Relaxed structures: Mg3Pb4S3Se4

The amount of Sn in Mg3Pb4S3Se4 was varied, by putting it in place of one Pb atom (site 2 of 4) in cells of 42 and 14 atoms. In each cell the atoms and the lattice relaxed.

Mg3Pb4S3Se4 (R3m), relaxed in AM05 (VASP):
{"group": "R3m", "cell": {"a": 4.031, "c": 70.888}, "sites": [["Mg", "3a", 0, 0, 0.0013], ["Mg", "3a", 0, 0, 0.1479], ["Mg", "3a", 0, 0, 0.8548], ["Pb", "3a", 0, 0, 0.2861], ["Pb", "3a", 0, 0, 0.4329], ["Pb", "3a", 0, 0, 0.566], ["Pb", "3a", 0, 0, 0.7128], ["S", "3a", 0, 0, 0.2065], ["S", "3a", 0, 0, 0.3532], ["S", "3a", 0, 0, 0.5007], ["Se", "3a", 0, 0, 0.0724], ["Se", "3a", 0, 0, 0.6465], ["Se", "3a", 0, 0, 0.7932], ["Se", "3a", 0, 0, 0.9257]]}

Mg3Pb4S3Se4 (R3m), relaxed in LDA (CP2K):
{"group": "R3m", "cell": {"a": 3.998, "c": 69.722}, "sites": [["Mg", "3a", 0, 0, 0.1448], ["Mg", "3a", 0, 0, 0.8527], ["Mg", "3a", 0, 0, 0.9985], ["Pb", "3a", 0, 0, 0.2871], ["Pb", "3a", 0, 0, 0.4335], ["Pb", "3a", 0, 0, 0.5677], ["Pb", "3a", 0, 0, 0.7139], ["S", "3a", 0, 0, 0.4994], ["S", "3a", 0, 0, 0.6464], ["S", "3a", 0, 0, 0.7928], ["Se", "3a", 0, 0, 0.0741], ["Se", "3a", 0, 0, 0.2077], ["Se", "3a", 0, 0, 0.3538], ["Se", "3a", 0, 0, 0.9278]]}

Sn substituting for Pb (site 2 of 4) in Mg3Pb4S3Se4 (R3m), 8.33% Sn, relaxed in HSE06 (our DFT code):
42
Lattice="-0.0035 -7.015 0.0013 -6.0734 -3.5106 -0.0013 2.0159 -1.1639 -23.7903" pbc="T T T"
Se -4.059 -9.351 -22.357
Se -2.034 -5.843 -22.356
Se -0.008 -2.334 -22.357
Pb -4.058 -7.013 -20.439
Pb -0.01 -7.011 -20.438
Pb -2.032 -3.505 -20.439
Se -2.034 -8.18 -18.481
Se -4.054 -4.676 -18.482
Se -0.01 -4.674 -18.481
Pb -4.058 -9.352 -16.603
Pb -2.033 -5.844 -16.606
Pb -0.007 -2.335 -16.603
S -4.06 -7.016 -14.712
S -0.005 -7.014 -14.71
S -2.031 -3.501 -14.712
Mg -2.032 -8.178 -13.417
Mg -4.051 -4.678 -13.418
Mg -0.011 -4.677 -13.417
S -4.056 -9.353 -11.907
S -2.031 -5.845 -11.928
S -0.005 -2.336 -11.907
Mg -4.055 -7.016 -10.552
Mg -0.006 -7.014 -10.55
Mg -2.029 -3.506 -10.552
Se -2.03 -8.149 -9.004
Se -4.022 -4.695 -9.005
Se -0.035 -4.693 -9.004
Pb -4.054 -9.354 -7.113
Sn -2.028 -5.846 -7.136
Pb -0.003 -2.337 -7.113
Se -4.031 -7.004 -5.193
Se -0.027 -7.002 -5.192
Se -2.027 -3.533 -5.193
Pb -2.029 -8.193 -3.317
Pb -4.059 -4.674 -3.318
Pb 0.004 -4.672 -3.317
S -4.053 -9.355 -1.414
S -2.027 -5.847 -1.422
S -0.001 -2.338 -1.414
Mg -4.048 -7.016 -0.112
Mg -0.006 -7.013 -0.111
Mg -2.025 -3.512 -0.112

Sn substituting for Pb (site 2 of 4) in Mg3Pb4S3Se4 (R3m), 8.33% Sn, relaxed in PBEsol (our DFT code):
42
Lattice="0 -6.9645 0.0001 -6.0314 -3.4822 -0.0001 2.0101 -1.1606 -23.58" pbc="T T T"
Se -4.022 -9.285 -22.161
Se -2.011 -5.803 -22.161
Se -0.001 -2.321 -22.161
Pb -4.022 -6.964 -20.247
Pb 0 -6.964 -20.248
Pb -2.011 -3.482 -20.247
Se -2.011 -8.124 -18.32
Se -4.021 -4.643 -18.32
Se -0.001 -4.643 -18.32
Pb -4.022 -9.285 -16.452
Pb -2.011 -5.803 -16.453
Pb -0.001 -2.321 -16.452
S -4.024 -6.966 -14.594
S 0.003 -6.966 -14.594
S -2.011 -3.479 -14.594
Mg -2.011 -8.121 -13.296
Mg -4.017 -4.645 -13.296
Mg -0.004 -4.645 -13.296
S -4.021 -9.286 -11.814
S -2.011 -5.803 -11.829
S 0 -2.321 -11.814
Mg -4.025 -6.967 -10.454
Mg 0.004 -6.967 -10.453
Mg -2.011 -3.478 -10.454
Se -2.011 -8.093 -8.926
Se -3.993 -4.659 -8.926
Se -0.028 -4.659 -8.926
Pb -4.021 -9.286 -7.046
Sn -2.01 -5.804 -7.048
Pb 0 -2.322 -7.046
Se -0.025 -6.95 -5.152
Se -3.996 -6.95 -5.153
Se -2.01 -3.511 -5.153
Pb -2.01 -8.138 -3.28
Pb -4.031 -4.637 -3.281
Pb 0.011 -4.637 -3.28
S -4.02 -9.287 -1.409
S -2.01 -5.804 -1.421
S 0.001 -2.322 -1.409
Mg -4.018 -6.963 -0.108
Mg -0.003 -6.963 -0.108
Mg -2.01 -3.486 -0.108

Sn substituting for Pb (site 2 of 4) in Mg3Pb4S3Se4 (R3m), 8.33% Sn, relaxed in r2SCAN (our DFT code):
42
Lattice="0.0029 -7.0123 -0.0011 -6.0742 -3.5037 0.0011 2.0324 -1.1734 -23.8724" pbc="T T T"
Se -4.041 -9.351 -22.434
Se -2.017 -5.846 -22.434
Se 0.007 -2.341 -22.434
Pb -4.042 -7.014 -20.508
Pb 0.009 -7.016 -20.51
Pb -2.018 -3.508 -20.508
Se -2.017 -8.182 -18.548
Se -4.042 -4.677 -18.547
Se 0.006 -4.679 -18.548
Pb -4.042 -9.351 -16.661
Pb -2.018 -5.845 -16.664
Pb 0.005 -2.34 -16.661
S -4.047 -7.015 -14.762
S 0.011 -7.017 -14.763
S -2.019 -3.504 -14.762
Mg -2.018 -8.178 -13.462
Mg -4.04 -4.678 -13.46
Mg 0.002 -4.68 -13.462
S -4.044 -9.35 -11.951
S -2.02 -5.845 -11.97
S 0.004 -2.339 -11.951
Mg -4.046 -7.013 -10.586
Mg 0.007 -7.014 -10.587
Mg -2.021 -3.506 -10.586
Se -2.02 -8.147 -9.039
Se -4.016 -4.692 -9.037
Se -0.026 -4.693 -9.039
Pb -4.045 -9.349 -7.132
Sn -2.021 -5.844 -7.148
Pb 0.003 -2.339 -7.132
Se -4.024 -6.999 -5.21
Se -0.018 -7 -5.211
Se -2.022 -3.532 -5.21
Pb -2.021 -8.189 -3.331
Pb -4.055 -4.67 -3.329
Pb 0.01 -4.671 -3.331
S -4.046 -9.349 -1.421
S -2.022 -5.843 -1.43
S 0.002 -2.338 -1.421
Mg -4.045 -7.009 -0.11
Mg 0 -7.011 -0.111
Mg -2.024 -3.508 -0.11

Sn substituting for Pb (site 2 of 4) in Mg3Pb4S3Se4 (R3m), 25% Sn, relaxed in HSE06 (our DFT code):
14
Lattice="-4.0422 0 0 2.0211 -3.5006 0 2.0211 1.1669 23.7012" pbc="T T T"
Se -2.021 -1.167 1.418
Pb 0 -2.334 3.33
Se 0 0 5.296
Pb -2.021 -1.167 7.167
S 0 -2.334 9.07
Mg 0 0 10.356
S 2.021 -1.167 11.869
Mg 0 -2.334 13.214
Se 0 0 14.786
Sn 2.021 -1.167 16.608
Se 0 -2.334 18.472
Pb 0 0 20.354
S 2.021 -1.167 22.261
Mg 0 -2.334 23.56

Sn substituting for Pb (site 2 of 4) in Mg3Pb4S3Se4 (R3m), 25% Sn, relaxed in PBEsol (our DFT code):
14
Lattice="-4.0151 0 0 2.0075 -3.4771 0 2.0075 1.159 23.4947" pbc="T T T"
Se -2.008 -1.159 1.396
Pb 0 -2.318 3.312
Se 0 0 5.241
Pb -2.008 -1.159 7.111
S 0 -2.318 8.975
Mg 0 0 10.272
S 2.008 -1.159 11.752
Mg 0 -2.318 13.115
Se 0 0 14.656
Sn 2.008 -1.159 16.478
Se 0 -2.318 18.302
Pb 0 0 20.185
S 2.008 -1.159 22.055
Mg 0 -2.318 23.362

Sn substituting for Pb (site 2 of 4) in Mg3Pb4S3Se4 (R3m), 25% Sn, relaxed in r2SCAN (our DFT code):
14
Lattice="-4.0421 0 0 2.021 -3.5006 0 2.021 1.1669 23.793" pbc="T T T"
Se -2.021 -1.167 1.418
Pb 0 -2.334 3.343
Se 0 0 5.313
Pb -2.021 -1.167 7.192
S 0 -2.334 9.104
Mg 0 0 10.399
S 2.021 -1.167 11.915
Mg 0 -2.334 13.274
Se 0 0 14.842
Sn 2.021 -1.167 16.677
Se 0 -2.334 18.539
Pb 0 0 20.432
S 2.021 -1.167 22.347
Mg 0 -2.334 23.654

Sn substituting for Pb (site 2 of 4) in Mg3Pb4S3Se4 (R3m), 25% Sn, relaxed in AM05 (VASP):
14
Lattice="-4.0205 0 0 2.0102 -3.4818 0 2.0102 1.1606 23.5189" pbc="T T T"
Se -2.01 -1.161 1.401
Pb 0 -2.321 3.315
Se 0 0 5.246
Pb -2.01 -1.161 7.116
S 0 -2.321 8.98
Mg 0 0 10.28
S 2.01 -1.161 11.766
Mg 0 -2.321 13.129
Se 0 0 14.676
Sn 2.01 -1.161 16.496
Se 0 -2.321 18.321
Pb 0 0 20.205
S 2.01 -1.161 22.074
Mg 0 -2.321 23.385

Sn substituting for Pb (site 2 of 4) in Mg3Pb4S3Se4 (R3m), 25% Sn, relaxed in LDA (CP2K):
14
Lattice="-3.9913 0 0 1.9957 -3.4566 0 1.9957 1.1522 23.1636" pbc="T T T"
Se -1.996 -1.152 1.418
Pb 0 -2.304 3.281
Se 0 0 5.155
Pb -1.996 -1.152 6.968
S 0 -2.304 8.783
Mg 0 0 10.078
S -1.996 -1.152 11.568
Mg 0 -2.304 12.94
Se 0 0 14.486
Sn 1.996 -1.152 16.281
Se 0 -2.304 18.079
Pb 0 0 19.909
S 1.996 -1.152 21.734
Mg 0 -2.304 23.049
